Zr6RuInSi (P-6)

This crystal was derived from Zr6RuGa2 (P-62m) by replacing Ga by Si, then replacing 50% of the Si by In in an ordered pattern.

How was it computed?
r2SCAN: meta-GGA DFT (our DFT code), gave the structure
HSE06: hybrid DFT (our DFT code), relaxed for itself
PBEsol: plane-wave DFT (our DFT code), relaxed for itself

Computing times, on virtual CPUs of a shared AMD EPYC server
Method | k-points | One run
r2SCAN (our DFT code) | 5×5×10 | 58 s on 1 CPU
PBEsol (our DFT code) | 5×5×10 | 29 s on 1 CPU
r2SCAN-L (VASP) | 5×5×10 | not given
r2SCAN+SOC (our DFT code) | 5×5×10 | 64 s on 2 CPUs
HSE06 (our DFT code) | 5×5×10 | 63 s on 8 CPUs
PBEsol+DMFT (w2dynamics) | 10×6×6 | not given
One run is the wall time to compute the 9-atom cell from scratch, at fixed geometry with those k-points, plus any analysis of its bands, orbitals and charges, which differs between methods. DMFT's k-points and times are for primitive cells, which can have fewer atoms, and one run covers its bands and all the iterations of its loop.

HSE06 tends to make a metal's bands too wide and its moments too large, so a GGA is often nearer to measurement. The density of states is a broadened average over interpolated bands, and can be 20% or more from the value at the Fermi level itself.

Where are the atoms?
The crystal is hexagonal (P-6). Its primitive cell in JSON:
{"lattice_angstrom": [[7.861, 0.0, 0.0], [-3.9305, 6.8078, 0.0], [0.0, 0.0, 3.509]], "species": ["In", "Si", "Zr", "Zr", "Zr", "Zr", "Zr", "Zr", "Ru"], "fractional": [[0.3333, 0.6667, 0.5], [0.6667, 0.3333, 0.5], [0.4223, 0.0321, 0.0], [0.6098, 0.5777, 0.0], [0.9679, 0.3902, 0.0], [0.7474, 0.0022, 0.5], [0.2548, 0.2526, 0.5], [0.9978, 0.7452, 0.5], [0.0, 0.0, 0.0]]}

What does the calculation predict?
Property | Method and value
Formation energy (eV/atom) | r2SCAN gives −0.499, HSE06 gives −0.510, PBEsol gives −0.479
Volume per atom (Å³) | r2SCAN gives 20.87, HSE06 gives 20.74, PBEsol gives 20.18
Bulk modulus (GPa) | r2SCAN gives 113, HSE06 gives 114, PBEsol gives 119
Density of states within 0.4 eV of E_F (states/eV per atom) | r2SCAN gives 1.02, HSE06 gives 0.85, PBEsol gives 1.05

It has no band gap in r2SCAN, and the states at the Fermi level are mainly Zr d. It has none in HSE06 either. Dynamical mean-field theory (PBEsol+DMFT in w2dynamics; U = 4.7 eV and J = 0.62 eV on Ru d) describes the paramagnet at 600 K. Such results depend on U and J. The paramagnet is a Fermi liquid. It has a mass enhancement of 1.0 and no large unscreened d moment.

What is known of its stability?
At 0 K, PBEsol finds no imaginary vibration at the zone centre. Its r2SCAN energy of mixing from Zr6RuSi2 and Zr6RuIn2 in the P-62m structure is −10 meV/atom.